Relaxed structures: Sn3GeO8

A uniaxial stress strained Sn3GeO8 along [010]. Positive strain is tensile. Indices refer to the conventional cell of the ordered crystal (C2/m). On the tetragonal axes of the simpler crystal in which Ge and Sn aren't told apart, [010] is of the type <001>. The atoms and the rest of the lattice relaxed, so that the only stress is the imposed one.

Sn3GeO8 (C2/m), -0.8% uniaxial strain along [010], relaxed in PBEsol (VASP):
{"group": "C2/m", "cell": {"a": 9.34, "b": 6.228, "c": 4.725, "beta": 90.17}, "sites": [["Ge", "2b", 0, 0.5, 0], ["O", "4i", 0.1439, 0, 0.3232], ["O", "4i", 0.1511, 0.5, 0.2855], ["O", "8j", 0.0952, 0.2675, 0.8151], ["Sn", "2a", 0, 0, 0], ["Sn", "4f", 0.25, 0.25, 0.5]]}

Sn3GeO8 (C2/m), -1.6% uniaxial strain along [010], relaxed in PBEsol (VASP):
{"group": "C2/m", "cell": {"a": 9.364, "b": 6.177, "c": 4.741, "beta": 90.12}, "sites": [["Ge", "2b", 0, 0.5, 0], ["O", "4i", 0.1434, 0, 0.3232], ["O", "4i", 0.1509, 0.5, 0.2861], ["O", "8j", 0.0955, 0.2676, 0.8155], ["Sn", "2a", 0, 0, 0], ["Sn", "4f", 0.25, 0.25, 0.5]]}

Sn3GeO8 (C2/m), -2.4% uniaxial strain along [010], relaxed in PBEsol (VASP):
{"group": "C2/m", "cell": {"a": 9.393, "b": 6.127, "c": 4.755, "beta": 90.07}, "sites": [["Ge", "2b", 0, 0.5, 0], ["O", "4i", 0.1432, 0, 0.3226], ["O", "4i", 0.151, 0.5, 0.286], ["O", "8j", 0.0956, 0.2678, 0.8153], ["Sn", "2a", 0, 0, 0], ["Sn", "4f", 0.25, 0.25, 0.5]]}

Sn3GeO8 (C2/m), -2.4% uniaxial strain along [010], other dimensions held, relaxed in PBEsol (VASP):
{"group": "C2/m", "cell": {"a": 9.312, "b": 6.127, "c": 4.711, "beta": 90.22}, "sites": [["Ge", "2b", 0, 0.5, 0], ["O", "4i", 0.142, 0, 0.325], ["O", "4i", 0.1498, 0.5, 0.2864], ["O", "8j", 0.0965, 0.2677, 0.8163], ["Sn", "2a", 0, 0, 0], ["Sn", "4f", 0.25, 0.25, 0.5]]}
